Relaxed structures: TiPtGa

Films of TiPtGa with (11-20) faces were cut to different thicknesses. Each has the bulk's composition, and bare surfaces. The in-plane lattice was held at the bulk's, and all atoms relaxed.

The (11-20) surface of TiPtGa (P63/mmc), 4.4 Å film, relaxed in r2SCAN (VASP):
12
Lattice="5.5116 0 0 0 7.5784 0 0 0 15.1799" pbc="T T F"
Ga 1.378 1.498 6.175
Ga 4.134 6.081 6.175
Pt 4.134 1.442 6.408
Pt 1.378 6.137 6.408
Ti 0 3.789 7.014
Ti 2.756 3.789 7.014
Ti 0 0 8.165
Ti 2.756 0 8.165
Pt 1.378 2.348 8.772
Pt 4.134 5.231 8.772
Ga 4.134 2.291 9.005
Ga 1.378 5.287 9.005

The (11-20) surface of TiPtGa (P63/mmc), 4.4 Å film, relaxed in PBEsol (GPAW):
12
Lattice="5.4385 0 0 0 7.5741 0 0 0 15.1799" pbc="T T F"
Ga 1.36 1.471 6.177
Ga 4.079 6.103 6.177
Pt 4.079 1.431 6.418
Pt 1.36 6.143 6.418
Ti 0 3.787 6.987
Ti 2.719 3.787 6.987
Ti 0 0 8.193
Ti 2.719 0 8.193
Pt 1.36 2.356 8.762
Pt 4.079 5.218 8.762
Ga 4.079 2.316 9.003
Ga 1.36 5.258 9.003

The (11-20) surface of TiPtGa (P63/mmc), 6.5 Å film, relaxed in r2SCAN (VASP):
18
Lattice="5.5116 0 0 0 7.5784 0 0 0 17.3598" pbc="T T F"
Ga 1.378 1.336 6.233
Ga 4.134 6.242 6.233
Pt 4.134 1.211 6.554
Pt 1.378 6.367 6.554
Ti 0 3.789 6.668
Ti 2.756 3.789 6.668
Ti 0 0 8.68
Ti 2.756 0 8.68
Pt 1.378 2.456 8.68
Ga 4.134 2.512 8.68
Ga 1.378 5.066 8.68
Pt 4.134 5.123 8.68
Ti 0 3.789 10.692
Ti 2.756 3.789 10.692
Pt 4.134 1.211 10.806
Pt 1.378 6.367 10.806
Ga 1.378 1.336 11.127
Ga 4.134 6.242 11.127

The (11-20) surface of TiPtGa (P63/mmc), 6.5 Å film, relaxed in PBEsol (GPAW):
18
Lattice="5.4385 0 0 0 7.5741 0 0 0 17.3598" pbc="T T F"
Ga 1.36 1.331 6.233
Ga 4.079 6.243 6.233
Pt 4.079 1.222 6.547
Pt 1.36 6.352 6.547
Ti 0 3.787 6.667
Ti 2.719 3.787 6.667
Ti 0 0 8.68
Ti 2.719 0 8.68
Pt 1.36 2.452 8.68
Ga 4.079 2.512 8.68
Ga 1.36 5.062 8.68
Pt 4.079 5.122 8.68
Ti 0 3.787 10.693
Ti 2.719 3.787 10.693
Pt 4.079 1.222 10.813
Pt 1.36 6.352 10.813
Ga 1.36 1.331 11.127
Ga 4.079 6.243 11.127

The (11-20) surface of TiPtGa (P63/mmc), 8.7 Å film, relaxed in r2SCAN (VASP):
24
Lattice="5.5116 0 0 0 7.5784 0 0 0 19.5396" pbc="T T F"
Ga 1.378 1.364 6.25
Ga 4.134 6.215 6.25
Pt 4.134 1.264 6.508
Pt 1.378 6.314 6.508
Ti 0 3.789 6.65
Ti 2.756 3.789 6.65
Ti 0 0 8.544
Ti 2.756 0 8.544
Pt 1.378 2.51 8.708
Ga 4.134 2.535 8.7
Ga 1.378 5.043 8.7
Pt 4.134 5.069 8.708
Ga 1.378 1.254 10.839
Pt 4.134 1.279 10.831
Pt 1.378 6.299 10.831
Ga 4.134 6.325 10.839
Ti 0 3.789 10.995
Ti 2.756 3.789 10.995
Ti 0 0 12.89
Ti 2.756 0 12.89
Pt 1.378 2.525 13.032
Pt 4.134 5.054 13.032
Ga 4.134 2.425 13.289
Ga 1.378 5.153 13.289

The (11-20) surface of TiPtGa (P63/mmc), 8.7 Å film, relaxed in PBEsol (GPAW):
24
Lattice="5.4385 0 0 0 7.5741 0 0 0 19.5396" pbc="T T F"
Ga 1.36 1.35 6.251
Ga 4.079 6.224 6.251
Pt 4.079 1.272 6.509
Pt 1.36 6.302 6.509
Ti 0 3.787 6.649
Ti 2.719 3.787 6.649
Ti 0 0 8.558
Ti 2.719 0 8.558
Pt 1.36 2.504 8.699
Ga 4.079 2.533 8.7
Ga 1.36 5.041 8.7
Pt 4.079 5.07 8.699
Ga 1.36 1.254 10.84
Pt 4.079 1.283 10.841
Pt 1.36 6.291 10.841
Ga 4.079 6.32 10.84
Ti 0 3.787 10.982
Ti 2.719 3.787 10.982
Ti 0 0 12.891
Ti 2.719 0 12.891
Pt 1.36 2.515 13.031
Pt 4.079 5.059 13.031
Ga 4.079 2.437 13.288
Ga 1.36 5.137 13.288
